Relaxed structures: Cs4AuHCl2

In Cs4AuHCl2, one Cl atom in 8 (site 1 of 2) was replaced by Br, Te or I. All runs used one cell of 32 atoms, in which the atoms and the lattice relaxed.

Cs4AuHCl2 (P2/m), relaxed in r2SCAN+D4:
{"group": "P2/m", "cell": {"a": 8.512, "b": 4.892, "c": 8.518, "beta": 109.27}, "sites": [["Au", "1a", 0, 0, 0], ["Cl", "1f", 0, 0.5, 0.5], ["Cl", "1g", 0.5, 0, 0.5], ["Cs", "2m", 0.2639, 0, 0.7573], ["Cs", "2n", 0.2635, 0.5, 0.251], ["H", "1e", 0.5, 0.5, 0]]}

Cs4AuHCl2 (P2/m), relaxed in HISS:
{"group": "P2/m", "cell": {"a": 8.571, "b": 4.928, "c": 8.577, "beta": 109.27}, "sites": [["Au", "1a", 0, 0, 0], ["Cl", "1e", 0.5, 0.5, 0], ["Cl", "1g", 0.5, 0, 0.5], ["Cs", "2m", 0.2451, 0, 0.7365], ["Cs", "2n", 0.254, 0.5, 0.2655], ["H", "1f", 0, 0.5, 0.5]]}

Br substituting for Cl (site 1 of 2) in Cs4AuHCl2 (P2/m), 1 in 8, relaxed in HSE06:
{"group": "C2/m", "cell": {"a": 17.294, "b": 19.909, "c": 10.016, "beta": 125.29}, "sites": [["Au", "8j", 0.2499, 0.375, 0.9994], ["Br", "2b", 0, 0.5, 0], ["Cl", "2a", 0, 0, 0], ["Cl", "4g", 0, 0.2493, 0], ["Cl", "8j", 0.2493, 0.1254, 0.4984], ["Cs", "4i", 0.2377, 0, 0.7277], ["Cs", "4i", 0.243, 0.5, 0.7336], ["Cs", "8j", 0.0038, 0.125, 0.2612], ["Cs", "8j", 0.0046, 0.372, 0.269], ["Cs", "8j", 0.2465, 0.2494, 0.7374], ["H", "2c", 0, 0, 0.5], ["H", "2d", 0, 0.5, 0.5], ["H", "4h", 0, 0.2494, 0.5]]}

Br substituting for Cl (site 1 of 2) in Cs4AuHCl2 (P2/m), 1 in 8, relaxed in PBEsol:
{"group": "C2/m", "cell": {"a": 16.845, "b": 19.342, "c": 9.755, "beta": 125.38}, "sites": [["Au", "8j", 0.2497, 0.3751, 0.9992], ["Br", "2b", 0, 0.5, 0], ["Cl", "2a", 0, 0, 0], ["Cl", "4g", 0, 0.2495, 0], ["Cl", "8j", 0.2494, 0.1253, 0.4985], ["Cs", "4i", 0.2372, 0, 0.7301], ["Cs", "4i", 0.2429, 0.5, 0.7363], ["Cs", "8j", 0.0025, 0.1249, 0.2614], ["Cs", "8j", 0.0033, 0.3718, 0.2692], ["Cs", "8j", 0.2459, 0.2494, 0.7398], ["H", "2c", 0, 0, 0.5], ["H", "2d", 0, 0.5, 0.5], ["H", "4h", 0, 0.2485, 0.5]]}

Br substituting for Cl (site 1 of 2) in Cs4AuHCl2 (P2/m), 1 in 8, relaxed in r2SCAN:
{"group": "C2/m", "cell": {"a": 17.153, "b": 19.709, "c": 9.93, "beta": 125.36}, "sites": [["Au", "8j", 0.2499, 0.375, 0.9992], ["Br", "2b", 0, 0.5, 0], ["Cl", "2a", 0, 0, 0], ["Cl", "4g", 0, 0.2495, 0], ["Cl", "8j", 0.2495, 0.1253, 0.4987], ["Cs", "4i", 0.2371, 0, 0.7292], ["Cs", "4i", 0.243, 0.5, 0.7353], ["Cs", "8j", 0.0032, 0.1249, 0.2618], ["Cs", "8j", 0.0037, 0.3717, 0.2692], ["Cs", "8j", 0.246, 0.2493, 0.7388], ["H", "2c", 0, 0, 0.5], ["H", "2d", 0, 0.5, 0.5], ["H", "4h", 0, 0.2481, 0.5]]}

Br substituting for Cl (site 1 of 2) in Cs4AuHCl2 (P2/m), 1 in 8, relaxed in r2SCAN+D4:
{"group": "C2/m", "cell": {"a": 17.064, "b": 19.598, "c": 9.881, "beta": 125.37}, "sites": [["Au", "8j", 0.2496, 0.1249, 0.0002], ["Br", "2c", 0, 0, 0.5], ["Cl", "2d", 0, 0.5, 0.5], ["Cl", "4h", 0, 0.2504, 0.5], ["Cl", "8j", 0.2495, 0.3747, 0.5003], ["Cs", "4i", 0.2367, 0.5, 0.2446], ["Cs", "4i", 0.2426, 0, 0.2501], ["Cs", "8j", 0.0029, 0.3751, 0.2436], ["Cs", "8j", 0.0038, 0.1283, 0.2371], ["Cs", "8j", 0.2455, 0.2507, 0.2525], ["H", "2a", 0, 0, 0], ["H", "2b", 0, 0.5, 0], ["H", "4g", 0, 0.2519, 0]]}

Br substituting for Cl (site 1 of 2) in Cs4AuHCl2 (P2/m), 1 in 8, relaxed in HISS:
{"group": "C2/m", "cell": {"a": 17.168, "b": 19.748, "c": 9.948, "beta": 125.29}, "sites": [["Au", "8j", 0.2497, 0.3751, 0.9993], ["Br", "2b", 0, 0.5, 0], ["Cl", "2a", 0, 0, 0], ["Cl", "4g", 0, 0.2493, 0], ["Cl", "8j", 0.2493, 0.1254, 0.4984], ["Cs", "4i", 0.2374, 0, 0.7269], ["Cs", "4i", 0.2429, 0.5, 0.733], ["Cs", "8j", 0.004, 0.125, 0.2617], ["Cs", "8j", 0.0048, 0.3719, 0.2696], ["Cs", "8j", 0.2464, 0.2494, 0.7369], ["H", "2c", 0, 0, 0.5], ["H", "2d", 0, 0.5, 0.5], ["H", "4h", 0, 0.2492, 0.5]]}

Te substituting for Cl (site 1 of 2) in Cs4AuHCl2 (P2/m), 1 in 8, spin-polarized, relaxed in HSE06:
{"group": "C2/m", "cell": {"a": 17.169, "b": 20.085, "c": 10.022, "beta": 124.47}, "sites": [["Au", "8j", 0.2448, 0.3775, 0.9968], ["Cl", "2a", 0, 0, 0], ["Cl", "4g", 0, 0.246, 0], ["Cl", "8j", 0.2449, 0.1275, 0.491], ["Cs", "4i", 0.2265, 0, 0.7086], ["Cs", "4i", 0.2377, 0.5, 0.7271], ["Cs", "8j", 0.0006, 0.1239, 0.2552], ["Cs", "8j", 0.0093, 0.3645, 0.2803], ["Cs", "8j", 0.2491, 0.2485, 0.7429], ["H", "2c", 0, 0, 0.5], ["H", "2d", 0, 0.5, 0.5], ["H", "4h", 0, 0.2458, 0.5], ["Te", "2b", 0, 0.5, 0]]}

Te substituting for Cl (site 1 of 2) in Cs4AuHCl2 (P2/m), 1 in 8, spin-polarized, relaxed in PBEsol:
{"group": "C2/m", "cell": {"a": 16.827, "b": 19.519, "c": 9.732, "beta": 125.0}, "sites": [["Au", "8j", 0.2487, 0.3753, 0.9971], ["Cl", "2a", 0, 0, 0], ["Cl", "4g", 0, 0.246, 0], ["Cl", "8j", 0.2466, 0.1267, 0.4928], ["Cs", "4i", 0.2317, 0, 0.7222], ["Cs", "4i", 0.2388, 0.5, 0.7318], ["Cs", "8j", 0.0012, 0.1235, 0.2567], ["Cs", "8j", 0.005, 0.3663, 0.2735], ["Cs", "8j", 0.2498, 0.248, 0.7448], ["H", "2c", 0, 0, 0.5], ["H", "2d", 0, 0.5, 0.5], ["H", "4h", 0, 0.2472, 0.5], ["Te", "2b", 0, 0.5, 0]]}

Te substituting for Cl (site 1 of 2) in Cs4AuHCl2 (P2/m), 1 in 8, spin-polarized, relaxed in r2SCAN:
{"group": "C2/m", "cell": {"a": 17.028, "b": 19.885, "c": 9.914, "beta": 124.57}, "sites": [["Au", "8j", 0.2443, 0.3776, 0.9951], ["Cl", "2a", 0, 0, 0], ["Cl", "4g", 0, 0.246, 0], ["Cl", "8j", 0.2446, 0.1277, 0.4909], ["Cs", "4i", 0.2273, 0, 0.7124], ["Cs", "4i", 0.239, 0.5, 0.729], ["Cs", "8j", 0.0007, 0.1236, 0.7443], ["Cs", "8j", 0.0087, 0.3638, 0.2811], ["Cs", "8j", 0.249, 0.2482, 0.7451], ["H", "2c", 0, 0, 0.5], ["H", "2d", 0, 0.5, 0.5], ["H", "4h", 0, 0.2437, 0.5], ["Te", "2b", 0, 0.5, 0]]}

Te substituting for Cl (site 1 of 2) in Cs4AuHCl2 (P2/m), 1 in 8, spin-polarized, relaxed in r2SCAN+D4:
{"group": "C2/m", "cell": {"a": 16.923, "b": 19.755, "c": 9.871, "beta": 124.54}, "sites": [["Au", "8j", 0.2435, 0.3781, 0.9946], ["Cl", "2a", 0, 0, 0], ["Cl", "4g", 0, 0.2461, 0], ["Cl", "8j", 0.2441, 0.1279, 0.4906], ["Cs", "4i", 0.2266, 0, 0.7114], ["Cs", "4i", 0.2387, 0.5, 0.7284], ["Cs", "8j", 0.0013, 0.1236, 0.744], ["Cs", "8j", 0.0091, 0.3638, 0.2826], ["Cs", "8j", 0.2483, 0.2482, 0.7451], ["H", "2c", 0, 0, 0.5], ["H", "2d", 0, 0.5, 0.5], ["H", "4h", 0, 0.2431, 0.5], ["Te", "2b", 0, 0.5, 0]]}

Te substituting for Cl (site 1 of 2) in Cs4AuHCl2 (P2/m), 1 in 8, spin-polarized, relaxed in HISS:
{"group": "C2/m", "cell": {"a": 17.043, "b": 19.893, "c": 9.959, "beta": 124.48}, "sites": [["Au", "8j", 0.2442, 0.378, 0.9965], ["Cl", "2a", 0, 0, 0], ["Cl", "4g", 0, 0.2459, 0], ["Cl", "8j", 0.2446, 0.1276, 0.4908], ["Cs", "4i", 0.226, 0, 0.7073], ["Cs", "4i", 0.2371, 0.5, 0.7257], ["Cs", "8j", 0.0004, 0.1237, 0.2553], ["Cs", "8j", 0.0098, 0.3642, 0.2816], ["Cs", "8j", 0.2493, 0.2485, 0.743], ["H", "2c", 0, 0, 0.5], ["H", "2d", 0, 0.5, 0.5], ["H", "4h", 0, 0.2454, 0.5], ["Te", "2b", 0, 0.5, 0]]}

I substituting for Cl (site 1 of 2) in Cs4AuHCl2 (P2/m), 1 in 8, relaxed in HSE06:
{"group": "C2/m", "cell": {"a": 17.341, "b": 19.968, "c": 10.057, "beta": 125.21}, "sites": [["Au", "8j", 0.2495, 0.375, 0.9982], ["Cl", "2a", 0, 0, 0], ["Cl", "4g", 0, 0.2484, 0], ["Cl", "8j", 0.2483, 0.1259, 0.496], ["Cs", "4i", 0.2288, 0, 0.7177], ["Cs", "4i", 0.2406, 0.5, 0.7309], ["Cs", "8j", 0.0034, 0.1247, 0.2584], ["Cs", "8j", 0.0053, 0.3673, 0.2776], ["Cs", "8j", 0.2494, 0.2483, 0.7407], ["H", "2c", 0, 0, 0.5], ["H", "2d", 0, 0.5, 0.5], ["H", "4h", 0, 0.2476, 0.5], ["I", "2b", 0, 0.5, 0]]}

I substituting for Cl (site 1 of 2) in Cs4AuHCl2 (P2/m), 1 in 8, relaxed in PBEsol:
{"group": "C2/m", "cell": {"a": 16.876, "b": 19.389, "c": 9.79, "beta": 125.27}, "sites": [["Au", "8j", 0.2487, 0.3754, 0.9978], ["Cl", "2a", 0, 0, 0], ["Cl", "4g", 0, 0.2487, 0], ["Cl", "8j", 0.2485, 0.1259, 0.4962], ["Cs", "4i", 0.2282, 0, 0.7196], ["Cs", "4i", 0.2407, 0.5, 0.7338], ["Cs", "8j", 0.0018, 0.1245, 0.2588], ["Cs", "8j", 0.0043, 0.3668, 0.2782], ["Cs", "8j", 0.2485, 0.2483, 0.743], ["H", "2c", 0, 0, 0.5], ["H", "2d", 0, 0.5, 0.5], ["H", "4h", 0, 0.2456, 0.5], ["I", "2b", 0, 0.5, 0]]}

I substituting for Cl (site 1 of 2) in Cs4AuHCl2 (P2/m), 1 in 8, relaxed in r2SCAN:
{"group": "C2/m", "cell": {"a": 17.197, "b": 19.76, "c": 9.963, "beta": 125.3}, "sites": [["Au", "8j", 0.249, 0.3752, 0.9976], ["Cl", "2a", 0, 0, 0], ["Cl", "4g", 0, 0.2487, 0], ["Cl", "8j", 0.2486, 0.1259, 0.4963], ["Cs", "4i", 0.228, 0, 0.7188], ["Cs", "4i", 0.2408, 0.5, 0.7328], ["Cs", "8j", 0.0025, 0.1245, 0.2591], ["Cs", "8j", 0.0046, 0.3665, 0.2787], ["Cs", "8j", 0.2488, 0.2482, 0.7422], ["H", "2c", 0, 0, 0.5], ["H", "2d", 0, 0.5, 0.5], ["H", "4h", 0, 0.2451, 0.5], ["I", "2b", 0, 0.5, 0]]}

I substituting for Cl (site 1 of 2) in Cs4AuHCl2 (P2/m), 1 in 8, relaxed in r2SCAN+D4:
{"group": "C2/m", "cell": {"a": 17.108, "b": 19.636, "c": 9.919, "beta": 125.33}, "sites": [["Au", "8j", 0.2487, 0.3754, 0.9975], ["Cl", "2a", 0, 0, 0], ["Cl", "4g", 0, 0.2488, 0], ["Cl", "8j", 0.2487, 0.1259, 0.4965], ["Cs", "4i", 0.2275, 0, 0.7182], ["Cs", "4i", 0.2404, 0.5, 0.7324], ["Cs", "8j", 0.0023, 0.1244, 0.2598], ["Cs", "8j", 0.0047, 0.3664, 0.2796], ["Cs", "8j", 0.2482, 0.2482, 0.7419], ["H", "2c", 0, 0, 0.5], ["H", "2d", 0, 0.5, 0.5], ["H", "4h", 0, 0.2445, 0.5], ["I", "2b", 0, 0.5, 0]]}

I substituting for Cl (site 1 of 2) in Cs4AuHCl2 (P2/m), 1 in 8, relaxed in HISS:
{"group": "C2/m", "cell": {"a": 17.209, "b": 19.803, "c": 9.986, "beta": 125.2}, "sites": [["Au", "8j", 0.2491, 0.3753, 0.998], ["Cl", "2a", 0, 0, 0], ["Cl", "4g", 0, 0.2483, 0], ["Cl", "8j", 0.2483, 0.126, 0.496], ["Cs", "4i", 0.2283, 0, 0.7165], ["Cs", "4i", 0.2402, 0.5, 0.7301], ["Cs", "8j", 0.0034, 0.1246, 0.259], ["Cs", "8j", 0.0057, 0.367, 0.2784], ["Cs", "8j", 0.2494, 0.2484, 0.7404], ["H", "2c", 0, 0, 0.5], ["H", "2d", 0, 0.5, 0.5], ["H", "4h", 0, 0.2471, 0.5], ["I", "2b", 0, 0.5, 0]]}
